Relaxed structures: NbW4CN4

The amount of P in NbW4CN4 was varied, by putting it in place of one N atom (site 3 of 4) in cells of 30 and 10 atoms. In each cell the atoms and the lattice relaxed.

NbW4CN4 (P3m1), relaxed in r2SCAN:
{"group": "P3m1", "cell": {"a": 2.891, "c": 14.348}, "sites": [["C", "1b", "1/3", "2/3", 0.6063], ["N", "1b", "1/3", "2/3", 0.201], ["N", "1b", "1/3", "2/3", 0.394], ["N", "1b", "1/3", "2/3", 0.801], ["N", "1b", "1/3", "2/3", 0.9979], ["Nb", "1a", 0, 0, 0.5009], ["W", "1a", 0, 0, 0.0994], ["W", "1a", 0, 0, 0.2986], ["W", "1a", 0, 0, 0.7006], ["W", "1a", 0, 0, 0.9002]]}

NbW4CN4 (P3m1), relaxed in PBEsol:
{"group": "P3m1", "cell": {"a": 2.878, "c": 14.278}, "sites": [["C", "1b", "1/3", "2/3", 0.6056], ["N", "1b", "1/3", "2/3", 0.2013], ["N", "1b", "1/3", "2/3", 0.3949], ["N", "1b", "1/3", "2/3", 0.8005], ["N", "1b", "1/3", "2/3", 0.9979], ["Nb", "1a", 0, 0, 0.5006], ["W", "1a", 0, 0, 0.0995], ["W", "1a", 0, 0, 0.2988], ["W", "1a", 0, 0, 0.7007], ["W", "1a", 0, 0, 0.9002]]}

NbW4CN4 (P3m1), relaxed in r2SCAN+SOC:
{"group": "P3m1", "cell": {"a": 2.891, "c": 14.352}, "sites": [["C", "1b", "1/3", "2/3", 0.6063], ["N", "1b", "1/3", "2/3", 0.2013], ["N", "1b", "1/3", "2/3", 0.3941], ["N", "1b", "1/3", "2/3", 0.8007], ["N", "1b", "1/3", "2/3", 0.9978], ["Nb", "1a", 0, 0, 0.501], ["W", "1a", 0, 0, 0.0993], ["W", "1a", 0, 0, 0.2987], ["W", "1a", 0, 0, 0.7005], ["W", "1a", 0, 0, 0.9002]]}

NbW4CN4 (P3m1), relaxed in HISS:
{"group": "P3m1", "cell": {"a": 2.87, "c": 14.2}, "sites": [["C", "1b", "1/3", "2/3", 0.6062], ["N", "1b", "1/3", "2/3", 0.2009], ["N", "1b", "1/3", "2/3", 0.394], ["N", "1b", "1/3", "2/3", 0.801], ["N", "1b", "1/3", "2/3", 0.998], ["Nb", "1a", 0, 0, 0.5009], ["W", "1a", 0, 0, 0.0992], ["W", "1a", 0, 0, 0.2984], ["W", "1a", 0, 0, 0.7006], ["W", "1a", 0, 0, 0.9008]]}

NbW4CN4 (P3m1), relaxed in HSE06:
{"group": "P3m1", "cell": {"a": 2.88, "c": 14.24}, "sites": [["C", "1b", "1/3", "2/3", 0.606], ["N", "1b", "1/3", "2/3", 0.2008], ["N", "1b", "1/3", "2/3", 0.3942], ["N", "1b", "1/3", "2/3", 0.801], ["N", "1b", "1/3", "2/3", 0.9982], ["Nb", "1a", 0, 0, 0.5007], ["W", "1a", 0, 0, 0.0993], ["W", "1a", 0, 0, 0.2984], ["W", "1a", 0, 0, 0.7007], ["W", "1a", 0, 0, 0.9007]]}

P substituting for N (site 3 of 4) in NbW4CN4 (P3m1), 8.33% P, relaxed in r2SCAN:
{"group": "P31m", "cell": {"a": 5.068, "c": 14.467}, "sites": [["C", "1a", 0, 0, 0.61], ["C", "2b", "1/3", "2/3", 0.6127], ["N", "1a", 0, 0, 0.1875], ["N", "1a", 0, 0, 0.8036], ["N", "1a", 0, 0, 0.9953], ["N", "2b", "1/3", "2/3", 0.194], ["N", "2b", "1/3", "2/3", 0.3935], ["N", "2b", "1/3", "2/3", 0.8041], ["N", "2b", "1/3", "2/3", 0.9974], ["Nb", "3c", 0, 0.6533, 0.5063], ["P", "1a", 0, 0, 0.3946], ["W", "3c", 0, 0.6327, 0.2939], ["W", "3c", 0, 0.6671, 0.7043], ["W", "3c", 0, 0.6671, 0.9012], ["W", "3c", 0, 0.6708, 0.0962]]}

P substituting for N (site 3 of 4) in NbW4CN4 (P3m1), 8.33% P, relaxed in PBEsol:
{"group": "P31m", "cell": {"a": 5.041, "c": 14.403}, "sites": [["C", "1a", 0, 0, 0.609], ["C", "2b", "1/3", "2/3", 0.6121], ["N", "1a", 0, 0, 0.1891], ["N", "1a", 0, 0, 0.8031], ["N", "1a", 0, 0, 0.9957], ["N", "2b", "1/3", "2/3", 0.1942], ["N", "2b", "1/3", "2/3", 0.394], ["N", "2b", "1/3", "2/3", 0.8035], ["N", "2b", "1/3", "2/3", 0.9974], ["Nb", "3c", 0, 0.6523, 0.5062], ["P", "1a", 0, 0, 0.3954], ["W", "3c", 0, 0.6348, 0.2938], ["W", "3c", 0, 0.6669, 0.9011], ["W", "3c", 0, 0.6672, 0.7043], ["W", "3c", 0, 0.6704, 0.0965]]}

P substituting for N (site 3 of 4) in NbW4CN4 (P3m1), 8.33% P, relaxed in r2SCAN+SOC:
{"group": "P31m", "cell": {"a": 5.068, "c": 14.463}, "sites": [["C", "1a", 0, 0, 0.6098], ["C", "2b", "1/3", "2/3", 0.6127], ["N", "1a", 0, 0, 0.1878], ["N", "1a", 0, 0, 0.8034], ["N", "1a", 0, 0, 0.9958], ["N", "2b", "1/3", "2/3", 0.1939], ["N", "2b", "1/3", "2/3", 0.3935], ["N", "2b", "1/3", "2/3", 0.804], ["N", "2b", "1/3", "2/3", 0.9976], ["Nb", "3c", 0, 0.6532, 0.5063], ["P", "1a", 0, 0, 0.3946], ["W", "3c", 0, 0.633, 0.2939], ["W", "3c", 0, 0.6658, 0.9011], ["W", "3c", 0, 0.6675, 0.7042], ["W", "3c", 0, 0.6714, 0.0962]]}

P substituting for N (site 3 of 4) in NbW4CN4 (P3m1), 8.33% P, relaxed in HISS:
{"group": "P31m", "cell": {"a": 5.029, "c": 14.325}, "sites": [["C", "1a", 0, 0, 0.6099], ["C", "2b", "1/3", "2/3", 0.6125], ["N", "1a", 0, 0, 0.1889], ["N", "1a", 0, 0, 0.8031], ["N", "1a", 0, 0, 0.9953], ["N", "2b", "1/3", "2/3", 0.1939], ["N", "2b", "1/3", "2/3", 0.3941], ["N", "2b", "1/3", "2/3", 0.8036], ["N", "2b", "1/3", "2/3", 0.9971], ["Nb", "3c", 0, 0.6533, 0.5061], ["P", "1a", 0, 0, 0.3946], ["W", "3c", 0, 0.6314, 0.2939], ["W", "3c", 0, 0.6667, 0.7042], ["W", "3c", 0, 0.6688, 0.0962], ["W", "3c", 0, 0.6703, 0.9015]]}

P substituting for N (site 3 of 4) in NbW4CN4 (P3m1), 8.33% P, relaxed in HSE06:
{"group": "P31m", "cell": {"a": 5.044, "c": 14.38}, "sites": [["C", "1a", 0, 0, 0.6096], ["C", "2b", "1/3", "2/3", 0.6123], ["N", "1a", 0, 0, 0.1876], ["N", "1a", 0, 0, 0.8033], ["N", "1a", 0, 0, 0.9949], ["N", "2b", "1/3", "2/3", 0.1942], ["N", "2b", "1/3", "2/3", 0.3947], ["N", "2b", "1/3", "2/3", 0.8037], ["N", "2b", "1/3", "2/3", 0.9972], ["Nb", "3c", 0, 0.6531, 0.5061], ["P", "1a", 0, 0, 0.3947], ["W", "3c", 0, 0.6313, 0.2941], ["W", "3c", 0, 0.6668, 0.7042], ["W", "3c", 0, 0.6691, 0.9011], ["W", "3c", 0, 0.6698, 0.0964]]}

P substituting for N (site 3 of 4) in NbW4CN4 (P3m1), 25% P, relaxed in r2SCAN:
10
Lattice="1.4719 2.5494 0 -2.9438 0 0 0 0 14.9395" pbc="T T T"
W 0 0 1.336
N -1.472 0.85 2.688
W 0 0 4.176
P -1.472 0.85 5.874
Nb 0 0 7.762
C -1.472 0.85 9.305
W 0 0 10.626
N -1.472 0.85 12.077
W 0 0 13.472
N -1.472 0.85 14.852

P substituting for N (site 3 of 4) in NbW4CN4 (P3m1), 25% P, relaxed in PBEsol:
10
Lattice="1.4627 2.5335 0 -2.9254 0 0 0 0 14.9021" pbc="T T T"
W 0 0 1.333
N -1.463 0.844 2.684
W 0 0 4.156
P -1.463 0.844 5.871
Nb 0 0 7.751
C -1.463 0.844 9.275
W 0 0 10.604
N -1.463 0.844 12.038
W 0 0 13.435
N -1.463 0.844 14.812

P substituting for N (site 3 of 4) in NbW4CN4 (P3m1), 25% P, relaxed in r2SCAN+SOC:
10
Lattice="1.4716 2.5489 0 -2.9432 0 0 0 0 14.9463" pbc="T T T"
W 0 0 1.342
N -1.472 0.85 2.691
W 0 0 4.177
P -1.472 0.85 5.878
Nb 0 0 7.767
C -1.472 0.85 9.308
W 0 0 10.63
N -1.472 0.85 12.08
W 0 0 13.475
N -1.472 0.85 14.856

P substituting for N (site 3 of 4) in NbW4CN4 (P3m1), 25% P, relaxed in HISS:
10
Lattice="1.4589 2.5269 0 -2.9179 0 0 0 0 14.8219" pbc="T T T"
W 0 0 1.328
N -1.459 0.842 2.683
W 0 0 4.138
P -1.459 0.842 5.83
Nb 0 0 7.699
C -1.459 0.842 9.229
W 0 0 10.541
N -1.459 0.842 11.973
W 0 0 13.366
N -1.459 0.842 14.733

P substituting for N (site 3 of 4) in NbW4CN4 (P3m1), 25% P, relaxed in HSE06:
10
Lattice="1.4641 2.536 0 -2.9283 0 0 0 0 14.8696" pbc="T T T"
W 0 0 1.333
N -1.464 0.845 2.683
W 0 0 4.151
P -1.464 0.845 5.853
Nb 0 0 7.727
C -1.464 0.845 9.257
W 0 0 10.577
N -1.464 0.845 12.016
W 0 0 13.408
N -1.464 0.845 14.778
